Relaxed structures: VCo3Ga2

In VCo3Ga2, every Ga atom was replaced by Al or Zn. Each began in the structure of VCo3Ga2, and the atoms and the lattice relaxed within its symmetry.

VCo3Ga2 (P4/mmm), relaxed in SOGGA (VASP):
{"group": "P4/mmm", "cell": {"a": 2.693, "c": 9.372}, "sites": [["Co", "1d", 0.5, 0.5, 0.5], ["Co", "2h", 0.5, 0.5, 0.1702], ["Ga", "2g", 0, 0, 0.3359], ["V", "1a", 0, 0, 0]]}

VCo3Ga2 (P4/mmm), relaxed in HSEsol (our DFT code):
{"group": "P4/mmm", "cell": {"a": 2.67, "c": 9.313}, "sites": [["Co", "1d", 0.5, 0.5, 0.5], ["Co", "2h", 0.5, 0.5, 0.1752], ["Ga", "2g", 0, 0, 0.3366], ["V", "1a", 0, 0, 0]]}

VCo3Ga2 (P4/mmm), relaxed in HSE06 (our DFT code):
{"group": "P4/mmm", "cell": {"a": 2.695, "c": 9.397}, "sites": [["Co", "1d", 0.5, 0.5, 0.5], ["Co", "2h", 0.5, 0.5, 0.1752], ["Ga", "2g", 0, 0, 0.3366], ["V", "1a", 0, 0, 0]]}

VCo3Ga2 (P4/mmm), relaxed in LDA (CP2K):
{"group": "P4/mmm", "cell": {"a": 2.674, "c": 9.343}, "sites": [["Co", "1d", 0.5, 0.5, 0.5], ["Co", "2h", 0.5, 0.5, 0.1699], ["Ga", "2g", 0, 0, 0.3354], ["V", "1a", 0, 0, 0]]}

VCo3Al2 (P4/mmm), spin-polarized, relaxed in LDA (CP2K):
{"group": "P4/mmm", "cell": {"a": 2.784, "c": 8.541}, "sites": [["Al", "2g", 0, 0, 0.3358], ["Co", "1d", 0.5, 0.5, 0.5], ["Co", "2h", 0.5, 0.5, 0.1648], ["V", "1a", 0, 0, 0]]}

VCo3Zn2 (P4/mmm), relaxed in SOGGA (VASP):
{"group": "P4/mmm", "cell": {"a": 2.855, "c": 8.272}, "sites": [["Co", "1d", 0.5, 0.5, 0.5], ["Co", "2h", 0.5, 0.5, 0.1566], ["V", "1a", 0, 0, 0], ["Zn", "2g", 0, 0, 0.3345]]}

VCo3Zn2 (P4/mmm), relaxed in HSEsol (our DFT code):
{"group": "P4/mmm", "cell": {"a": 2.834, "c": 8.287}, "sites": [["Co", "1d", 0.5, 0.5, 0.5], ["Co", "2h", 0.5, 0.5, 0.1529], ["V", "1a", 0, 0, 0], ["Zn", "2g", 0, 0, 0.3359]]}

VCo3Zn2 (P4/mmm), relaxed in HSE06 (our DFT code):
{"group": "P4/mmm", "cell": {"a": 2.861, "c": 8.39}, "sites": [["Co", "1d", 0.5, 0.5, 0.5], ["Co", "2h", 0.5, 0.5, 0.152], ["V", "1a", 0, 0, 0], ["Zn", "2g", 0, 0, 0.3356]]}

VCo3Zn2 (P4/mmm), relaxed in LDA (CP2K):
{"group": "P4/mmm", "cell": {"a": 2.837, "c": 8.208}, "sites": [["Co", "1d", 0.5, 0.5, 0.5], ["Co", "2h", 0.5, 0.5, 0.1566], ["V", "1a", 0, 0, 0], ["Zn", "2g", 0, 0, 0.3346]]}

VCo3Al2 (P4/mmm), held on the lattice of VCo3Ga2, relaxed in r2SCAN (our DFT code):
{"group": "P4/mmm", "cell": {"a": 2.711, "c": 9.385}, "sites": [["Al", "2g", 0, 0, 0.3393], ["Co", "1d", 0.5, 0.5, 0.5], ["Co", "2h", 0.5, 0.5, 0.1749], ["V", "1a", 0, 0, 0]]}

VCo3Al2 (P4/mmm), held on the lattice of VCo3Ga2, relaxed in PBEsol (our DFT code):
{"group": "P4/mmm", "cell": {"a": 2.697, "c": 9.413}, "sites": [["Al", "2g", 0, 0, 0.3384], ["Co", "1d", 0.5, 0.5, 0.5], ["Co", "2h", 0.5, 0.5, 0.1718], ["V", "1a", 0, 0, 0]]}

VCo3Al2 (P4/mmm), held on the lattice of VCo3Ga2, relaxed in HSEsol (our DFT code):
{"group": "P4/mmm", "cell": {"a": 2.67, "c": 9.313}, "sites": [["Al", "2g", 0, 0, 0.3393], ["Co", "1d", 0.5, 0.5, 0.5], ["Co", "2h", 0.5, 0.5, 0.1784], ["V", "1a", 0, 0, 0]]}

VCo3Al2 (P4/mmm), held on the lattice of VCo3Ga2, relaxed in HSE06 (our DFT code):
{"group": "P4/mmm", "cell": {"a": 2.695, "c": 9.396}, "sites": [["Al", "2g", 0, 0, 0.3395], ["Co", "1d", 0.5, 0.5, 0.5], ["Co", "2h", 0.5, 0.5, 0.1793], ["V", "1a", 0, 0, 0]]}

VCo3Al2 (P4/mmm), held on the lattice of VCo3Ga2, relaxed in LDA (CP2K):
{"group": "P4/mmm", "cell": {"a": 2.674, "c": 9.344}, "sites": [["Al", "2g", 0, 0, 0.3386], ["Co", "1d", 0.5, 0.5, 0.5], ["Co", "2h", 0.5, 0.5, 0.1732], ["V", "1a", 0, 0, 0]]}
